Relaxed structures: LaN

In LaN, a fraction x of the La atoms was replaced by Y. Every composition used one cell of 8 atoms with 4 of these sites, and the atoms and the lattice relaxed.

LaN (Fm-3m), relaxed in AM05 (VASP):
{"group": "Fm-3m", "cell": {"a": 5.25}, "sites": [["La", "4a", 0, 0, 0], ["N", "4b", 0, 0, 0.5]]}

La3YN4 (Pm-3m), unstable to distortion according to a learned potential, relaxed in AM05 (VASP):
{"group": "Pm-3m", "cell": {"a": 5.161}, "sites": [["La", "3c", 0, 0.5, 0.5], ["N", "1b", 0.5, 0.5, 0.5], ["N", "3d", 0, 0, 0.5], ["Y", "1a", 0, 0, 0]]}

LaYN2 (P4/mmm), relaxed in AM05 (VASP):
{"group": "P4/mmm", "cell": {"a": 3.581, "c": 5.074}, "sites": [["La", "1a", 0, 0, 0], ["N", "1b", 0, 0, 0.5], ["N", "1c", 0.5, 0.5, 0], ["Y", "1d", 0.5, 0.5, 0.5]]}

LaY3N4 (Pm-3m), relaxed in AM05 (VASP):
{"group": "Pm-3m", "cell": {"a": 4.968}, "sites": [["La", "1b", 0.5, 0.5, 0.5], ["N", "1a", 0, 0, 0], ["N", "3c", 0, 0.5, 0.5], ["Y", "3d", 0, 0, 0.5]]}

YN (Fm-3m), relaxed in AM05 (VASP):
{"group": "Fm-3m", "cell": {"a": 4.856}, "sites": [["N", "4b", 0, 0, 0.5], ["Y", "4a", 0, 0, 0]]}
